Relaxed structures: SrAg3Al2

One point defect at a time was put into SrAg3Al2: Ag vacancy (8-fold site); N interstitial. The perfect cell has 24 atoms. Its lattice was held, and the atoms relaxed.

SrAg3Al2 (Cmcm), relaxed in r2SCAN:
{"group": "Cmcm", "cell": {"a": 10.635, "b": 8.84, "c": 5.473}, "sites": [["Ag", "4c", 0, 0.4415, 0.75], ["Ag", "8g", 0.1955, 0.2278, 0.75], ["Al", "8e", 0.2141, 0.5, 0], ["Sr", "4c", 0, 0.1834, 0.25]]}

SrAg3Al2 (Cmcm), relaxed in PBEsol:
{"group": "Cmcm", "cell": {"a": 10.561, "b": 8.74, "c": 5.442}, "sites": [["Ag", "4c", 0, 0.4411, 0.75], ["Ag", "8g", 0.1941, 0.2269, 0.75], ["Al", "8e", 0.2133, 0.5, 0], ["Sr", "4c", 0, 0.1821, 0.25]]}

A neutral Ag vacancy (8-fold site) in SrAg3Al2 (Cmcm), 24-atom cell, relaxed in r2SCAN:
{"group": "Imm2", "cell": {"a": 10.635, "b": 10.947, "c": 8.84}, "sites": [["Ag", "2a", 0, 0, 0.5585], ["Ag", "4c", 0.1941, 0, 0.7743], ["Ag", "4c", 0.1953, 0.5, 0.7634], ["Ag", "4d", 0, 0.2469, 0.4411], ["Ag", "8e", 0.1959, 0.2502, 0.2277], ["Al", "8e", 0.2092, 0.3756, 0.501], ["Al", "8e", 0.2166, 0.1247, 0.4989], ["Sr", "2a", 0, 0, 0.1775], ["Sr", "2b", 0, 0.5, 0.2053], ["Sr", "4d", 0, 0.254, 0.8159]]}

A neutral Ag vacancy (8-fold site) in SrAg3Al2 (Cmcm), 24-atom cell, relaxed in PBEsol:
{"group": "Imm2", "cell": {"a": 10.561, "b": 10.883, "c": 8.74}, "sites": [["Ag", "2b", 0, 0.5, 0.5598], ["Ag", "4c", 0.1911, 0, 0.7647], ["Ag", "4c", 0.1942, 0.5, 0.7753], ["Ag", "4d", 0, 0.2543, 0.4396], ["Ag", "8e", 0.1952, 0.2502, 0.2267], ["Al", "8e", 0.2059, 0.1241, 0.5015], ["Al", "8e", 0.2161, 0.3754, 0.4987], ["Sr", "2a", 0, 0, 0.2013], ["Sr", "2b", 0, 0.5, 0.1777], ["Sr", "4d", 0, 0.2479, 0.8179]]}

A neutral N interstitial in SrAg3Al2 (Cmcm), 24-atom cell, relaxed in r2SCAN:
25
Lattice="0 -8.8398 0 -5.3176 4.4199 -5.4735 5.3176 4.4199 -5.4735" pbc="T T T"
Sr -0.015 1.522 -9.567
Ag -0.09 4.878 -9.567
Al -2.412 4.504 -8.224
Al 2.219 4.454 -8.223
Ag 2.06 2.071 -6.891
Ag -0.081 3.912 -6.854
Ag 3.204 -2.407 -6.84
Ag -3.258 -2.349 -6.77
Ag -2.114 2.013 -6.821
Sr 0.023 -1.529 -6.608
Al -2.387 4.397 -5.486
Al 2.234 4.351 -5.496
Al -3.099 0.034 -5.438
Al 2.905 0.083 -5.437
Ag -0.113 -3.998 -4.094
Ag 2.158 -2.343 -4.094
Ag -2.189 -2.045 -4.094
N 1.605 -0.205 -4.093
Sr -0.003 1.647 -4.094
Ag -3.374 2.422 -4.094
Ag 3.418 2.514 -4.094
Al 2.234 -4.488 -2.691
Al -2.387 -4.443 -2.701
Sr 0.023 -1.527 -1.581
Ag -0.081 -4.928 -1.333

A neutral N interstitial in SrAg3Al2 (Cmcm), 24-atom cell, relaxed in PBEsol:
25
Lattice="0 -8.7402 0 -5.2806 4.3701 -5.4416 5.2806 4.3701 -5.4416" pbc="T T T"
Sr -0.013 1.47 -9.511
Ag -0.089 4.8 -9.512
Al -2.391 4.448 -8.174
Al 2.2 4.409 -8.174
Ag 2.028 2.039 -6.855
Ag 3.196 -2.386 -6.795
Ag -2.085 1.984 -6.786
Ag -0.077 3.876 -6.811
Ag -3.253 -2.331 -6.726
Sr 0.026 -1.493 -6.55
Al 2.218 4.295 -5.461
Al -3.081 0.038 -5.408
Al 2.888 0.078 -5.406
Al -2.358 4.342 -5.45
Ag -0.103 -3.935 -4.07
Ag 2.158 -2.304 -4.07
Ag -2.173 -2.02 -4.07
N 1.562 -0.203 -4.069
Sr -0.014 1.642 -4.07
Ag -3.394 2.406 -4.07
Ag 3.42 2.484 -4.07
Al -2.358 -4.399 -2.69
Al 2.218 -4.445 -2.679
Sr 0.027 -1.491 -1.591
Ag -0.078 -4.863 -1.329
